TaNbMoSi6 (P2)

The starting structure is that of TaSi2 (P6_422), with 1/3 of the Ta replaced by Mo and 1/3 of the Ta replaced by Nb in one ordered arrangement.

Method
The geometry is from PBE (420 eV cutoff) under symmetry constraints. Values from the machine-learned potential PET-OMat-S follow a separate relaxation.

Computing times, on virtual CPUs of a shared Intel Xeon (Granite Rapids) server
Method | k-points | One run
PBE | 8×5×7 | 1.8 min on 1 CPU
r2SCAN | 8×5×7 | 3 min on 2 CPUs
PET-OMat-S | n/a | under 1 s on 1 CPU
One run is the wall time to compute the 9-atom cell from scratch, at fixed geometry with those k-points, plus any analysis of its bands, orbitals and charges, which differs between methods.

The density of states is a broadened average over interpolated bands, and can be 20% or more from the value at the Fermi level itself.

Structure
The crystal is monoclinic (P2). Its primitive cell in extended XYZ format, in Å:
9
Lattice="-4.7349 0 0.0004 0 -6.568 0 2.3671 0 4.1435" pbc="T T T"
Si -2.372 -6.567 2.81
Si 1.224 -2.173 3.493
Si -1.224 -4.396 3.498
Si 0.004 -6.567 1.334
Si -3.591 -2.173 0.651
Si -1.144 -4.396 0.646
Nb 1.184 -4.365 2.072
Mo -2.367 -0.005 0
Ta -1.184 -2.198 2.072

Stability
At 0 K, PET-OMat-S finds no imaginary vibration in a supercell of 72 atoms.

Properties
Formation energy (eV/atom): PBE gives −0.491, PET-OMat-S gives −0.484
Volume per atom (Å³): PBE gives 14.32, PET-OMat-S gives 14.32
Bulk modulus (GPa): PET-OMat-S gives 187
Density of states at E_F (states/eV per atom): PBE gives 0.32

It has no band gap in PBE, and the states at the Fermi level are mainly Nb d, Mo d and Ta d.